Relaxed structures: MgTi2C

In MgTi2C, every Mg atom was replaced by Li, Cd, In or Hg. Each began in the structure of MgTi2C, and the atoms and the lattice relaxed within its symmetry.

MgTi2C (R-3m), relaxed in AM05 (SIESTA):
{"group": "R-3m", "cell": {"a": 3.072, "c": 22.176}, "sites": [["C", "3b", 0, 0, 0.5], ["Mg", "3a", 0, 0, 0], ["Ti", "6c", 0, 0, 0.2171]]}

LiTi2C (R-3m), spin-polarized, relaxed in PBEsol (VASP):
{"group": "R-3m", "cell": {"a": 3.031, "c": 22.499}, "sites": [["C", "3b", 0, 0, 0.5], ["Li", "3a", 0, 0, 0], ["Ti", "6c", 0, 0, 0.217]]}

CdTi2C (R-3m), relaxed in PBEsol (VASP):
{"group": "R-3m", "cell": {"a": 3.065, "c": 21.404}, "sites": [["C", "3b", 0, 0, 0.5], ["Cd", "3a", 0, 0, 0], ["Ti", "6c", 0, 0, 0.219]]}

InTi2C (R-3m), relaxed in r2SCAN (VASP):
{"group": "R-3m", "cell": {"a": 3.136, "c": 21.227}, "sites": [["C", "3b", 0, 0, 0.5], ["In", "3a", 0, 0, 0], ["Ti", "6c", 0, 0, 0.2191]]}

InTi2C (R-3m), relaxed in PBEsol (VASP):
{"group": "R-3m", "cell": {"a": 3.109, "c": 21.058}, "sites": [["C", "3b", 0, 0, 0.5], ["In", "3a", 0, 0, 0], ["Ti", "6c", 0, 0, 0.2191]]}

HgTi2C (R-3m), relaxed in PBEsol (VASP):
{"group": "R-3m", "cell": {"a": 3.086, "c": 20.934}, "sites": [["C", "3b", 0, 0, 0.5], ["Hg", "3a", 0, 0, 0], ["Ti", "6c", 0, 0, 0.2201]]}

HgTi2C (R-3m), relaxed in AM05 (SIESTA):
{"group": "R-3m", "cell": {"a": 3.071, "c": 20.931}, "sites": [["C", "3b", 0, 0, 0.5], ["Hg", "3a", 0, 0, 0], ["Ti", "6c", 0, 0, 0.2204]]}

CdTi2C (R-3m), held on the lattice of MgTi2C, relaxed in r2SCAN (VASP):
{"group": "R-3m", "cell": {"a": 3.091, "c": 22.281}, "sites": [["C", "3b", 0, 0, 0.5], ["Cd", "3a", 0, 0, 0], ["Ti", "6c", 0, 0, 0.2178]]}

CdTi2C (R-3m), held on the lattice of MgTi2C, relaxed in PBEsol (VASP):
{"group": "R-3m", "cell": {"a": 3.069, "c": 22.108}, "sites": [["C", "3b", 0, 0, 0.5], ["Cd", "3a", 0, 0, 0], ["Ti", "6c", 0, 0, 0.2178]]}
